Relaxed structures: YSc3In2N6

One point defect at a time was put into YSc3In2N6: N vacancy (next to 3 In and 3 Y); H interstitial. The perfect cell has 36 atoms. Its lattice was held, and the atoms relaxed.

YSc3In2N6 (P-3m1), relaxed in r2SCAN+rVV10:
{"group": "P-3m1", "cell": {"a": 3.279, "c": 15.776}, "sites": [["In", "2d", "1/3", "2/3", 0.1737], ["N", "2c", 0, 0, 0.2595], ["N", "2d", "1/3", "2/3", 0.4189], ["N", "2d", "1/3", "2/3", 0.9116], ["Sc", "1b", 0, 0, 0.5], ["Sc", "2d", "1/3", "2/3", 0.6625], ["Y", "1a", 0, 0, 0]]}

A neutral N vacancy (next to 3 In and 3 Y) in YSc3In2N6 (P-3m1), 36-atom cell, spin-polarized, relaxed in r2SCAN:
{"group": "P31m", "cell": {"a": 5.691, "c": 15.815}, "sites": [["In", "1a", 0, 0, 0.1758], ["In", "2b", "1/3", "2/3", 0.1767], ["In", "3c", 0, 0.331, 0.8241], ["N", "1a", 0, 0, 0.4174], ["N", "2b", "1/3", "2/3", 0.4176], ["N", "2b", "1/3", "2/3", 0.9137], ["N", "3c", 0, 0.3323, 0.0857], ["N", "3c", 0, 0.3328, 0.5818], ["N", "3c", 0, 0.6643, 0.7424], ["N", "3c", 0, 0.6667, 0.2567], ["Sc", "1a", 0, 0, 0.6589], ["Sc", "2b", "1/3", "2/3", 0.6599], ["Sc", "3c", 0, 0.333, 0.3401], ["Sc", "3c", 0, 0.6664, 0.4998], ["Y", "3c", 0, 0.6573, 0.0028]]}

A neutral N vacancy (next to 3 In and 3 Y) in YSc3In2N6 (P-3m1), 36-atom cell, spin-polarized, relaxed in PBEsol:
{"group": "P31m", "cell": {"a": 5.667, "c": 15.697}, "sites": [["In", "1a", 0, 0, 0.176], ["In", "2b", "1/3", "2/3", 0.1767], ["In", "3c", 0, 0.33, 0.8241], ["N", "1a", 0, 0, 0.4176], ["N", "2b", "1/3", "2/3", 0.4178], ["N", "2b", "1/3", "2/3", 0.9142], ["N", "3c", 0, 0.3324, 0.0852], ["N", "3c", 0, 0.3327, 0.5816], ["N", "3c", 0, 0.664, 0.7415], ["N", "3c", 0, 0.6667, 0.2576], ["Sc", "1a", 0, 0, 0.6586], ["Sc", "2b", "1/3", "2/3", 0.6599], ["Sc", "3c", 0, 0.333, 0.3403], ["Sc", "3c", 0, 0.6663, 0.4999], ["Y", "3c", 0, 0.6576, 0.0027]]}

A neutral N vacancy (next to 3 In and 3 Y) in YSc3In2N6 (P-3m1), 36-atom cell, spin-polarized, relaxed in r2SCAN+rVV10:
{"group": "P31m", "cell": {"a": 5.68, "c": 15.776}, "sites": [["In", "1a", 0, 0, 0.1758], ["In", "2b", "1/3", "2/3", 0.1766], ["In", "3c", 0, 0.3308, 0.8242], ["N", "1a", 0, 0, 0.4174], ["N", "2b", "1/3", "2/3", 0.4176], ["N", "2b", "1/3", "2/3", 0.9136], ["N", "3c", 0, 0.3325, 0.0857], ["N", "3c", 0, 0.3329, 0.5819], ["N", "3c", 0, 0.6644, 0.7425], ["N", "3c", 0, 0.6667, 0.2568], ["Sc", "1a", 0, 0, 0.659], ["Sc", "2b", "1/3", "2/3", 0.66], ["Sc", "3c", 0, 0.333, 0.34], ["Sc", "3c", 0, 0.6664, 0.4998], ["Y", "3c", 0, 0.6578, 0.0026]]}

A neutral H interstitial in YSc3In2N6 (P-3m1), 36-atom cell, relaxed in r2SCAN:
37
Lattice="0 5.6909 0 -4.9285 -2.8454 0 0 0 15.8151" pbc="T T T"
Y -4.891 -2.773 0.002
Y -3.249 0.082 0.033
Y -1.598 2.913 0.033
N -3.258 -1.83 1.361
N -4.901 1.018 1.368
N -1.613 1.014 1.368
In -1.643 -0.897 2.749
In -3.288 1.949 2.75
In -0.001 1.946 2.75
N -3.305 0.04 4.05
N -1.662 2.886 4.05
N -0.019 0.04 4.06
Sc -3.328 -1.87 5.318
Sc -1.683 0.976 5.323
Sc -0.04 3.822 5.323
N -1.686 -0.922 6.576
N -3.329 1.918 6.575
N -0.048 1.926 6.575
Sc -3.341 0.006 7.821
Sc -1.71 2.871 7.821
Sc -0.054 0.02 7.864
N -3.372 -1.896 9.168
N -1.708 0.964 9.154
N -0.064 3.807 9.154
Sc -3.278 1.826 10.329
Sc -0.102 2.016 10.329
Sc -1.768 -0.97 10.374
H -4.231 -2.391 11.525
N -3.348 -0.012 11.698
N -0.174 -0.049 11.694
N -1.729 2.874 11.698
In -4.879 0.98 13.06
In -1.635 1.053 13.06
In -3.14 -1.762 13.203
N -4.886 -0.878 14.394
N -1.574 -0.858 14.42
N -3.248 1.975 14.394

A neutral H interstitial in YSc3In2N6 (P-3m1), 36-atom cell, relaxed in PBEsol:
37
Lattice="0 5.6668 0 -4.9076 -2.8334 0 0 0 15.6968" pbc="T T T"
Y -4.863 -2.757 0.006
Y -3.229 0.086 0.033
Y -1.584 2.904 0.033
N -3.239 -1.819 1.345
N -4.875 1.017 1.353
N -1.601 1.013 1.353
In -1.637 -0.894 2.73
In -3.274 1.941 2.732
In -0.001 1.937 2.732
N -3.295 0.037 4.033
N -0.024 0.037 4.043
N -1.66 2.871 4.033
Sc -3.316 -1.864 5.281
Sc -1.678 0.971 5.286
Sc -0.042 3.805 5.286
N -1.685 -0.922 6.53
N -3.32 1.907 6.527
N -0.053 1.914 6.527
Sc -3.332 0.003 7.763
Sc -0.059 0.017 7.803
Sc -1.707 2.856 7.763
N -3.364 -1.891 9.094
N -1.706 0.956 9.08
N -0.07 3.788 9.08
Sc -3.276 1.814 10.247
Sc -0.111 2 10.247
Sc -1.766 -0.968 10.292
H -4.191 -2.369 11.438
N -3.34 -0.019 11.596
N -0.173 -0.049 11.585
N -1.73 2.86 11.596
In -4.85 0.984 12.959
In -1.617 1.051 12.959
In -3.118 -1.749 13.113
N -4.86 -0.869 14.295
N -1.557 -0.848 14.322
N -3.227 1.969 14.295

A neutral H interstitial in YSc3In2N6 (P-3m1), 36-atom cell, relaxed in r2SCAN+rVV10:
37
Lattice="0 5.6802 0 -4.9192 -2.8401 0 0 0 15.7758" pbc="T T T"
Y -4.884 -2.769 0.003
Y -3.245 0.08 0.032
Y -1.598 2.906 0.032
N -3.254 -1.827 1.359
N -4.894 1.015 1.366
N -1.612 1.011 1.366
In -1.641 -0.896 2.741
In -3.282 1.945 2.743
In -0.001 1.942 2.743
N -3.298 0.04 4.04
N -0.019 0.04 4.05
N -1.659 2.881 4.04
Sc -3.321 -1.866 5.304
Sc -1.679 0.975 5.309
Sc -0.04 3.815 5.309
N -1.681 -0.919 6.56
N -3.322 1.915 6.559
N -0.047 1.923 6.559
Sc -3.334 0.006 7.803
Sc -0.053 0.02 7.844
Sc -1.706 2.866 7.803
N -3.365 -1.891 9.146
N -1.702 0.962 9.132
N -0.062 3.802 9.132
Sc -1.762 -0.966 10.349
Sc -3.272 1.823 10.306
Sc -0.101 2.012 10.306
H -4.215 -2.382 11.483
N -3.34 -0.011 11.671
N -0.167 -0.045 11.665
N -1.724 2.87 11.671
In -4.873 0.977 13.028
In -1.634 1.048 13.028
In -3.141 -1.762 13.169
N -4.88 -0.878 14.359
N -1.573 -0.857 14.382
N -3.245 1.969 14.359
